Orthorhombic Cd3Zn2STe4 from first principles

This crystal was modelled from Cd3Hg2STe4 (Imm2; itself made from CdTe by substitution) by replacing Hg by Zn.

How was it computed?
The geometry is from r2SCAN (our DFT code, 500 eV cutoff) under symmetry constraints. Single-point runs followed with the hybrid HSE06 (our DFT code).

Computing times, on virtual CPUs of a shared AMD EPYC server
Method | k-points | One run
r2SCAN (our DFT code) | 6×6×6 | 3 min on 1 CPU
rMS-RPBEl (VASP) | 6×6×6 | not given
r2SCAN+SOC (our DFT code) | 6×6×6 | 4.3 min on 4 CPUs
PBEsol0 (VASP) | 3×3×3 | not given
HSE06 (our DFT code) | 4×4×4 | 95 s on 4 CPUs
One run is the wall time to compute the 10-atom cell from scratch, at fixed geometry with those k-points, plus any analysis of its bands, orbitals and charges, which differs between methods. Semilocal runs correct the energies, forces and stresses of HSE06 (our DFT code) for a coarse k-mesh, and a single run's time leaves them out.

Spin-orbit coupling is left out of the properties listed below, though the crystal holds Te. The formation energy's elemental references include the S8 molecule. For the thermal conductivity, force constants were fitted to randomly displaced supercells, with k-meshes of their own, for the phonons' Boltzmann equation with three-phonon, four-phonon and isotope scattering. The crystal is perfect, ordered and at its 0 K volume, and conduction and scattering by electrons are left out. With r2SCAN or PBEsol, half of about 90 measured crystals came within a fifth and nine in ten within a factor of 2, not counting the softest and most anharmonic, for which no value is given. A random alloy can conduct several times less than an ordered one, and tens of times less if its masses differ widely. A learned potential lacks long-range dipole forces, and is typically 10 to 25% from DFT. The HSE06 k-mesh is coarse, which can put its gap about 0.05 eV off.

Where are the atoms?
data_Cd3Zn2STe4
_symmetry_space_group_name_H-M 'Imm2'
_symmetry_Int_Tables_number 44
_cell_length_a 4.412
_cell_length_b 4.413
_cell_length_c 31.248
_cell_angle_alpha 90
_cell_angle_beta 90
_cell_angle_gamma 90
loop_
_atom_site_label
_atom_site_fract_x
_atom_site_fract_y
_atom_site_fract_z
S1 0 0.5 0.3532
Cd1 0 0 0.3965
Cd2 0 0 0.8098
Cd3 0 0 0.1988
Te1 0.5 0 0.2543
Te2 0 0.5 0.1428
Te3 0.5 0 0.0475
Te4 0.5 0 0.4523
Zn1 0 0 0.9996
Zn2 0 0 0.5953

What is known of its stability?
At 0 K, r2SCAN finds no imaginary vibration at the zone centre.

What does the calculation predict?
Band gap (eV): r2SCAN gives 1.14, HSE06 gives 1.55
Formation energy (eV/atom): r2SCAN gives −0.596
Volume per atom (Å³): r2SCAN gives 30.42
Mean lattice thermal conductivity at 300 K (W/(m K)): r2SCAN gives 4.73

In r2SCAN the gap is direct; the valence edge is mainly Te p; the conduction edge is mainly Cd s and Te s. WC in the program Quantum ESPRESSO disagrees on the band gap, giving 0.55 eV. Local-orbital PBEsol in the program CP2K disagrees on the band gap, giving 0.57 eV.